Relaxed structures: Mg3Zr2

In Mg3Zr2, one Zr atom in 14 was replaced by Ti, Nb or Hf. All runs used one cell of 35 atoms, in which the atoms and the lattice relaxed.

Mg3Zr2 (R-3m), relaxed in r2SCAN+D3(BJ):
{"group": "R-3m", "cell": {"a": 3.202, "c": 38.527}, "sites": [["Mg", "3a", 0, 0, 0], ["Mg", "6c", 0, 0, 0.3998], ["Zr", "6c", 0, 0, 0.1985]]}

Ti substituting for Zr in Mg3Zr2 (R-3m), 1 in 14, relaxed in r2SCAN:
{"group": "R3", "cell": {"a": 8.503, "c": 38.716}, "sites": [["Mg", "3a", 0, 0, 0.0004], ["Mg", "3a", 0, 0, 0.3998], ["Mg", "3a", 0, 0, 0.5997], ["Mg", "9b", 0.0457, 0.8082, 0.6666], ["Mg", "9b", 0.0469, 0.8136, 0.2656], ["Mg", "9b", 0.0481, 0.8092, 0.067], ["Mg", "9b", 0.1413, 0.4296, 0.4002], ["Mg", "9b", 0.1424, 0.428, 0.9997], ["Mg", "9b", 0.146, 0.4279, 0.6], ["Ti", "3a", 0, 0, 0.1976], ["Zr", "3a", 0, 0, 0.8022], ["Zr", "9b", 0.0509, 0.8124, 0.4684], ["Zr", "9b", 0.0518, 0.8085, 0.8651], ["Zr", "9b", 0.1429, 0.4238, 0.1983], ["Zr", "9b", 0.1477, 0.4353, 0.8025]]}

Ti substituting for Zr in Mg3Zr2 (R-3m), 1 in 14, relaxed in PBEsol:
{"group": "R3", "cell": {"a": 8.402, "c": 38.56}, "sites": [["Mg", "3a", 0, 0, 0.0003], ["Mg", "3a", 0, 0, 0.4004], ["Mg", "3a", 0, 0, 0.5993], ["Mg", "9b", 0.046, 0.8085, 0.6666], ["Mg", "9b", 0.0469, 0.8132, 0.2652], ["Mg", "9b", 0.0481, 0.8091, 0.0674], ["Mg", "9b", 0.1415, 0.4296, 0.4007], ["Mg", "9b", 0.1425, 0.4281, 0.9997], ["Mg", "9b", 0.1458, 0.4279, 0.5995], ["Ti", "3a", 0, 0, 0.1976], ["Zr", "3a", 0, 0, 0.8024], ["Zr", "9b", 0.051, 0.8124, 0.4685], ["Zr", "9b", 0.0523, 0.8087, 0.8649], ["Zr", "9b", 0.143, 0.4237, 0.1982], ["Zr", "9b", 0.1478, 0.4357, 0.8025]]}

Ti substituting for Zr in Mg3Zr2 (R-3m), 1 in 14, relaxed in HSE06:
{"group": "R3", "cell": {"a": 8.54, "c": 38.613}, "sites": [["Mg", "3a", 0, 0, 0.4006], ["Mg", "3a", 0, 0, 0.5998], ["Mg", "3a", 0, 0, 0.9996], ["Mg", "9b", 0.0453, 0.237, 0.2661], ["Mg", "9b", 0.0478, 0.2387, 0.667], ["Mg", "9b", 0.0516, 0.2386, 0.0669], ["Mg", "9b", 0.1416, 0.7123, 0], ["Mg", "9b", 0.1425, 0.7146, 0.5994], ["Mg", "9b", 0.1476, 0.7137, 0.4014], ["Ti", "3a", 0, 0, 0.8031], ["Zr", "3a", 0, 0, 0.1972], ["Zr", "9b", 0.0452, 0.2313, 0.864], ["Zr", "9b", 0.0519, 0.2428, 0.4686], ["Zr", "9b", 0.1409, 0.7187, 0.8019], ["Zr", "9b", 0.1454, 0.7165, 0.1979]]}

Nb substituting for Zr in Mg3Zr2 (R-3m), 1 in 14, relaxed in r2SCAN:
{"group": "R3", "cell": {"a": 8.499, "c": 38.734}, "sites": [["Mg", "3a", 0, 0, 0.4003], ["Mg", "3a", 0, 0, 0.6], ["Mg", "3a", 0, 0, 0.9996], ["Mg", "9b", 0.0462, 0.2376, 0.2664], ["Mg", "9b", 0.0479, 0.2386, 0.667], ["Mg", "9b", 0.0519, 0.2387, 0.0665], ["Mg", "9b", 0.1413, 0.7119, 0.0001], ["Mg", "9b", 0.1426, 0.7145, 0.5998], ["Mg", "9b", 0.1485, 0.7134, 0.4013], ["Nb", "3a", 0, 0, 0.8031], ["Zr", "3a", 0, 0, 0.1978], ["Zr", "9b", 0.0465, 0.2349, 0.8646], ["Zr", "9b", 0.0501, 0.2412, 0.468], ["Zr", "9b", 0.1427, 0.7178, 0.8013], ["Zr", "9b", 0.1438, 0.7157, 0.1981]]}

Nb substituting for Zr in Mg3Zr2 (R-3m), 1 in 14, relaxed in PBEsol:
{"group": "R3", "cell": {"a": 8.339, "c": 38.89}, "sites": [["Mg", "3a", 0, 0, 0.4008], ["Mg", "3a", 0, 0, 0.5988], ["Mg", "3a", 0, 0, 0.9996], ["Mg", "9b", 0.0462, 0.8089, 0.6665], ["Mg", "9b", 0.0476, 0.8085, 0.0667], ["Mg", "9b", 0.0477, 0.814, 0.2661], ["Mg", "9b", 0.1423, 0.428, 0], ["Mg", "9b", 0.1425, 0.4306, 0.4009], ["Mg", "9b", 0.1461, 0.4277, 0.5991], ["Nb", "3a", 0, 0, 0.2019], ["Zr", "3a", 0, 0, 0.8037], ["Zr", "9b", 0.0514, 0.812, 0.4684], ["Zr", "9b", 0.0597, 0.8059, 0.865], ["Zr", "9b", 0.1398, 0.4182, 0.1982], ["Zr", "9b", 0.1491, 0.4418, 0.8009]]}

Nb substituting for Zr in Mg3Zr2 (R-3m), 1 in 14, relaxed in HSE06:
{"group": "R3", "cell": {"a": 8.542, "c": 38.586}, "sites": [["Mg", "3a", 0, 0, 0.0006], ["Mg", "3a", 0, 0, 0.4003], ["Mg", "3a", 0, 0, 0.5997], ["Mg", "9b", 0.045, 0.8078, 0.6666], ["Mg", "9b", 0.0462, 0.8157, 0.265], ["Mg", "9b", 0.0477, 0.8091, 0.0672], ["Mg", "9b", 0.1418, 0.4287, 0.4004], ["Mg", "9b", 0.1427, 0.428, 0.9996], ["Mg", "9b", 0.1472, 0.4282, 0.6], ["Nb", "3a", 0, 0, 0.1958], ["Zr", "3a", 0, 0, 0.8023], ["Zr", "9b", 0.0487, 0.8107, 0.469], ["Zr", "9b", 0.0498, 0.8092, 0.865], ["Zr", "9b", 0.1423, 0.4267, 0.1985], ["Zr", "9b", 0.1438, 0.4309, 0.8025]]}

Hf substituting for Zr in Mg3Zr2 (R-3m), 1 in 14, relaxed in r2SCAN:
{"group": "R3", "cell": {"a": 8.533, "c": 38.774}, "sites": [["Hf", "3a", 0, 0, 0.1985], ["Mg", "3a", 0, 0, 0.0001], ["Mg", "3a", 0, 0, 0.4], ["Mg", "3a", 0, 0, 0.5998], ["Mg", "9b", 0.0472, 0.8093, 0.6667], ["Mg", "9b", 0.0476, 0.8101, 0.2664], ["Mg", "9b", 0.0479, 0.8094, 0.0668], ["Mg", "9b", 0.1425, 0.4292, 0.4001], ["Mg", "9b", 0.1426, 0.4283, 0.9999], ["Mg", "9b", 0.1436, 0.4284, 0.5999], ["Zr", "3a", 0, 0, 0.802], ["Zr", "9b", 0.0491, 0.811, 0.4683], ["Zr", "9b", 0.0492, 0.8086, 0.865], ["Zr", "9b", 0.1428, 0.4263, 0.1982], ["Zr", "9b", 0.1452, 0.4315, 0.8019]]}

Hf substituting for Zr in Mg3Zr2 (R-3m), 1 in 14, relaxed in PBEsol:
{"group": "R3", "cell": {"a": 8.429, "c": 38.621}, "sites": [["Hf", "3a", 0, 0, 0.8016], ["Mg", "3a", 0, 0, 0.4007], ["Mg", "3a", 0, 0, 0.5995], ["Mg", "3a", 0, 0, 0], ["Mg", "9b", 0.0469, 0.2376, 0.2661], ["Mg", "9b", 0.0476, 0.2383, 0.6667], ["Mg", "9b", 0.0483, 0.2382, 0.0673], ["Mg", "9b", 0.1428, 0.7146, 0.5994], ["Mg", "9b", 0.1428, 0.714, 0], ["Mg", "9b", 0.1432, 0.7143, 0.4006], ["Zr", "3a", 0, 0, 0.1979], ["Zr", "9b", 0.0471, 0.2354, 0.8647], ["Zr", "9b", 0.0497, 0.2402, 0.4686], ["Zr", "9b", 0.1421, 0.7158, 0.8018], ["Zr", "9b", 0.1442, 0.7157, 0.1982]]}

Hf substituting for Zr in Mg3Zr2 (R-3m), 1 in 14, relaxed in r2SCAN+D3(BJ):
{"group": "R3", "cell": {"a": 8.469, "c": 38.492}, "sites": [["Hf", "3a", 0, 0, 0.8012], ["Mg", "3a", 0, 0, 0.4], ["Mg", "3a", 0, 0, 0.6003], ["Mg", "3a", 0, 0, 0.9999], ["Mg", "9b", 0.0466, 0.2375, 0.2668], ["Mg", "9b", 0.0476, 0.2384, 0.6667], ["Mg", "9b", 0.0485, 0.2383, 0.0665], ["Mg", "9b", 0.1426, 0.7139, 0], ["Mg", "9b", 0.1428, 0.7146, 0.6001], ["Mg", "9b", 0.1434, 0.7142, 0.4], ["Zr", "3a", 0, 0, 0.1982], ["Zr", "9b", 0.047, 0.2351, 0.8649], ["Zr", "9b", 0.0499, 0.2403, 0.4683], ["Zr", "9b", 0.1419, 0.7157, 0.8015], ["Zr", "9b", 0.1445, 0.7158, 0.1986]]}

Hf substituting for Zr in Mg3Zr2 (R-3m), 1 in 14, relaxed in HSE06:
{"group": "R3", "cell": {"a": 8.573, "c": 38.683}, "sites": [["Hf", "3a", 0, 0, 0.8018], ["Mg", "3a", 0, 0, 0.4005], ["Mg", "3a", 0, 0, 0.5998], ["Mg", "3a", 0, 0, 0], ["Mg", "9b", 0.0468, 0.2375, 0.2662], ["Mg", "9b", 0.0476, 0.2384, 0.6667], ["Mg", "9b", 0.0483, 0.2381, 0.0671], ["Mg", "9b", 0.1428, 0.7144, 0.5996], ["Mg", "9b", 0.1428, 0.714, 0], ["Mg", "9b", 0.1431, 0.7145, 0.4004], ["Zr", "3a", 0, 0, 0.1976], ["Zr", "9b", 0.0464, 0.235, 0.8645], ["Zr", "9b", 0.0493, 0.2401, 0.4688], ["Zr", "9b", 0.1415, 0.7159, 0.8021], ["Zr", "9b", 0.1442, 0.715, 0.198]]}
